Relaxed structures: CaCu9Cd2

Films of CaCu9Cd2 with (100) faces were cut to different thicknesses. Each has the bulk's composition, and bare surfaces. The in-plane lattice was held at the bulk's, and all atoms relaxed.

CaCu9Cd2 (P4/mbm), relaxed in r2SCAN:
{"group": "P4/mbm", "cell": {"a": 8.3, "c": 5.028}, "sites": [["Ca", "2a", 0, 0, 0], ["Cd", "4g", 0.1221, 0.3779, 0], ["Cu", "2c", 0, 0.5, 0.5], ["Cu", "8j", 0.0643, 0.2066, 0.5], ["Cu", "8k", 0.1775, 0.6775, 0.2472]]}

CaCu9Cd2 (P4/mbm), relaxed in PBEsol:
{"group": "P4/mbm", "cell": {"a": 8.252, "c": 4.997}, "sites": [["Ca", "2a", 0, 0, 0], ["Cd", "4g", 0.122, 0.378, 0], ["Cu", "2c", 0, 0.5, 0.5], ["Cu", "8j", 0.0642, 0.2063, 0.5], ["Cu", "8k", 0.1775, 0.6775, 0.2466]]}

The (100) surface of CaCu9Cd2 (P4/mbm), 4.1 Å film, relaxed in r2SCAN:
12
Lattice="8.3001 0 0 0 5.0282 0 0 0 16.4047" pbc="T T F"
Cu 5.757 1.219 6.942
Cu 7.823 2.514 6.94
Cu 5.757 3.81 6.942
Cd 3.23 0 6.982
Cu 1.855 2.514 7.477
Ca 0 0 8.202
Cu 4.15 2.514 8.202
Cu 6.445 2.514 8.928
Cd 5.07 0 9.422
Cu 2.543 1.219 9.463
Cu 0.478 2.514 9.464
Cu 2.543 3.81 9.463

The (100) surface of CaCu9Cd2 (P4/mbm), 4.1 Å film, relaxed in PBEsol:
12
Lattice="8.2525 0 0 0 4.9965 0 0 0 16.4047" pbc="T T F"
Cu 5.725 1.211 6.944
Cu 5.725 3.786 6.944
Cd 3.21 0 7.006
Cu 7.781 2.498 6.951
Cu 1.849 2.498 7.469
Ca 0 0 8.202
Cu 4.126 2.498 8.202
Cu 6.403 2.498 8.935
Cd 5.043 0 9.399
Cu 2.527 1.211 9.461
Cu 0.472 2.498 9.454
Cu 2.527 3.786 9.461

The (100) surface of CaCu9Cd2 (P4/mbm), 8.3 Å film, relaxed in r2SCAN:
24
Lattice="8.3001 0 0 0 5.0282 0 0 0 20.5308" pbc="T T F"
Cu 5.724 1.223 6.838
Cu 7.798 2.514 6.762
Cu 5.724 3.805 6.838
Cd 3.165 0 7.1
Cu 1.698 2.514 7.682
Cu 4.085 2.514 8.065
Ca 8.289 0 8.201
Cu 6.504 2.514 8.803
Cd 5.14 0 9.267
Cu 2.664 1.239 9.616
Cu 2.664 3.789 9.616
Cu 0.497 2.514 9.961
Cu 4.647 2.514 10.57
Cu 6.814 1.239 10.915
Cu 6.814 3.789 10.915
Cd 0.99 0 11.264
Cu 2.354 2.514 11.728
Ca 4.139 0 12.33
Cu 8.235 2.514 12.465
Cu 5.848 2.514 12.849
Cd 7.315 0 13.431
Cu 1.574 1.223 13.693
Cu 1.574 3.805 13.693
Cu 3.647 2.514 13.769

The (100) surface of CaCu9Cd2 (P4/mbm), 8.3 Å film, relaxed in PBEsol:
24
Lattice="8.2525 0 0 0 4.9965 0 0 0 20.5308" pbc="T T F"
Cu 7.756 2.498 6.775
Cu 5.69 1.214 6.851
Cu 5.69 3.783 6.851
Cd 3.144 0 7.127
Cu 1.69 2.498 7.692
Cu 4.064 2.498 8.078
Ca 8.236 0 8.223
Cu 6.468 2.498 8.811
Cd 5.112 0 9.267
Cu 2.648 1.229 9.619
Cu 2.648 3.768 9.619
Cu 0.493 2.498 9.955
Cu 4.619 2.498 10.576
Cu 6.775 1.229 10.912
Cu 6.775 3.768 10.912
Cd 0.985 0 11.263
Cu 2.342 2.498 11.72
Ca 4.11 0 12.308
Cu 8.19 2.498 12.453
Cu 5.816 2.498 12.839
Cd 7.27 0 13.404
Cu 1.564 1.214 13.68
Cu 1.564 3.783 13.68
Cu 3.63 2.498 13.756

The (100) surface of CaCu9Cd2 (P4/mbm), 12.4 Å film, relaxed in r2SCAN:
36
Lattice="8.3001 0 0 0 5.0282 0 0 0 24.6569" pbc="T T F"
Cu 5.742 1.224 6.814
Cu 7.821 2.514 6.779
Cu 5.742 3.805 6.814
Cd 3.188 0 7.076
Cu 1.74 2.514 7.672
Cu 4.11 2.514 8.065
Ca 0.015 0 8.211
Cu 6.509 2.514 8.783
Cd 5.151 0 9.238
Cu 2.684 1.238 9.626
Cu 2.684 3.79 9.626
Cu 0.529 2.514 9.895
Cu 4.674 2.514 10.573
Cu 6.823 1.243 10.88
Cu 6.823 3.785 10.88
Cd 1.022 0 11.313
Cu 2.448 2.514 11.776
Ca 4.15 0 12.328
Cu 0 2.514 12.328
Cu 5.852 2.514 12.881
Cd 7.278 0 13.344
Cu 1.477 1.243 13.777
Cu 1.477 3.785 13.777
Cu 3.626 2.514 14.084
Cu 7.771 2.514 14.761
Cu 5.616 1.238 15.031
Cu 5.616 3.79 15.031
Cd 3.149 0 15.418
Cu 1.791 2.514 15.874
Ca 8.285 0 16.446
Cu 4.191 2.514 16.592
Cu 6.561 2.514 16.985
Cd 5.112 0 17.581
Cu 2.559 1.224 17.843
Cu 2.559 3.805 17.843
Cu 0.479 2.514 17.878

The (100) surface of CaCu9Cd2 (P4/mbm), 12.4 Å film, relaxed in PBEsol:
36
Lattice="8.2525 0 0 0 4.9965 0 0 0 24.6569" pbc="T T F"
Cu 5.706 1.214 6.84
Cu 7.778 2.498 6.804
Cu 5.706 3.782 6.84
Cd 3.164 0 7.117
Cu 1.73 2.498 7.692
Cu 4.086 2.498 8.09
Ca 0.008 0 8.244
Cu 6.473 2.498 8.803
Cd 5.121 0 9.255
Cu 2.667 1.228 9.642
Cu 2.667 3.768 9.642
Cu 0.523 2.498 9.904
Cu 4.646 2.498 10.588
Cu 6.784 1.231 10.889
Cu 6.784 3.765 10.889
Cd 1.016 0 11.32
Cu 2.436 2.498 11.782
Ca 4.126 0 12.328
Cu 0 2.498 12.328
Cu 5.816 2.498 12.875
Cd 7.236 0 13.337
Cu 1.468 1.231 13.768
Cu 1.468 3.765 13.768
Cu 3.606 2.498 14.069
Cu 7.729 2.498 14.753
Cu 5.585 1.228 15.015
Cu 5.585 3.768 15.015
Cd 3.131 0 15.402
Cu 1.78 2.498 15.854
Ca 8.244 0 16.413
Cu 4.166 2.498 16.567
Cu 6.522 2.498 16.964
Cd 5.089 0 17.54
Cu 2.546 1.214 17.817
Cu 2.546 3.782 17.817
Cu 0.474 2.498 17.853
